Relaxed structures: ZnSnN2

In ZnSnN2, every Zn atom was replaced by Mg or Cd. Each began in the structure of ZnSnN2, and the atoms and the lattice relaxed within its symmetry.

CdSnN2 (R3m), held on the lattice of ZnSnN2, relaxed in PBE (Quantum ESPRESSO):
{"group": "R3m", "cell": {"a": 3.423, "c": 16.621}, "sites": [["Cd", "3a", 0, 0, 0.601], ["N", "3a", 0, 0, 0.2232], ["N", "3a", 0, 0, 0.7321], ["Sn", "3a", 0, 0, 0.1058]]}
